Relaxed structures: ScGaAlInO6

In ScGaAlInO6, one Al atom in 4 was replaced by Si or Zn. All runs used one cell of 40 atoms, in which the atoms and the lattice relaxed.

Zn substituting for Al in ScGaAlInO6 (R3), 1 in 4, spin-polarized, relaxed in LDA:
{"group": "R3", "cell": {"a": 10.261, "c": 13.673}, "sites": [["Al", "9b", 0.1666, 0.833, 0.4823], ["Ga", "3a", 0, 0, 0.3582], ["Ga", "9b", 0.0037, 0.5026, 0.357], ["In", "3a", 0, 0, 0.86], ["In", "9b", 0.0001, 0.4994, 0.8599], ["O", "9b", 0.001, 0.1748, 0.4158], ["O", "9b", 0.006, 0.1768, 0.0803], ["O", "9b", 0.0071, 0.6669, 0.0823], ["O", "9b", 0.032, 0.8432, 0.58], ["O", "9b", 0.0331, 0.3436, 0.5785], ["O", "9b", 0.1458, 0.1401, 0.2534], ["O", "9b", 0.1563, 0.688, 0.5799], ["O", "9b", 0.1666, 0.0099, 0.7474], ["Sc", "3a", 0, 0, 0.6461], ["Sc", "9b", 0.0012, 0.4989, 0.6468], ["Zn", "3a", 0, 0, 0.1443]]}
